Crystal record: RbLi2Bi (Fm-3m)

RbLi2Bi was derived from RbNa2Bi (Fm-3m) by replacing Na by Li.

Structure relaxed by HSE06 in the program VASP. Also run on that structure: all-electron LDA (VWN)+SOC (FLEUR). Relaxed separately: r2SCAN (VASP) and the machine-learned potential PET-OMAD-S.

Computing times, on virtual CPUs of a shared Intel Xeon server
Method | k-points | One run
HSE06 (VASP) | 4×4×4 | not given
r2SCAN (VASP) | 7×7×7 | not given
LDA (VWN)+SOC (FLEUR) | 7×7×7 | not given
TASK (GPAW) | 7×7×7 | 48 s on 2 CPUs
r2SCAN+D3(BJ) (GPAW) | 7×7×7 | 97 s on 2 CPUs
LC-ωPBE (VASP) | 4×4×4 | not given
PET-OMAD-S | n/a | 1.1 s on 1 CPU
One run is the wall time to compute the 4-atom cell from scratch, at fixed geometry with those k-points, plus any analysis of its bands, orbitals and charges, which differs between methods. Semilocal runs correct the energies, forces and stresses of HSE06 (VASP) for a coarse k-mesh, and a single run's time leaves them out.

A review of the runs doubts the band gap from LDA (VWN)+SOC (FLEUR), as the result may owe much to the strain of another method's geometry.

{"space_group": "Fm-3m (No. 225)", "abc_angstrom": [7.52, 7.52, 7.52], "angles": [90, 90, 90], "sites": [["Li", "8c", 0.25, 0.25, 0.25], ["Rb", "4a", 0, 0, 0], ["Bi", "4b", 0, 0, 0.5]]}

At 0 K, PBEsol in the program VASP finds no imaginary vibration at the zone centre, though PET-OMAD-S finds a vibration that is very soft or unstable.

Property | Method and value
Band gap (eV) | HSE06 gives 1.08, r2SCAN gives 1.15, LDA (VWN)+SOC gives 0.00
Formation energy (eV/atom) | HSE06 gives −0.433, r2SCAN gives −0.486, PET-OMAD-S gives −0.400
Volume per atom (Å³) | HSE06 gives 26.57, r2SCAN gives 26.81, PET-OMAD-S gives 25.98
Bulk modulus (GPa) | PET-OMAD-S gives 21
Harmonic-mean electron mass (m_e) | r2SCAN gives 0.102
Harmonic-mean hole mass (m_e) | r2SCAN gives 0.19

In HSE06 the gap is direct; the valence edge is mainly Bi p; the conduction edge is mainly Bi s and Li s. LC-ωPBE typically makes a semiconductor's gap 4.5 eV too wide. The hybrid LC-ωPBE in the program VASP disagrees on the band gap, giving 4.90 eV. TASK in the program GPAW disagrees on the band gap, giving 2.36 eV.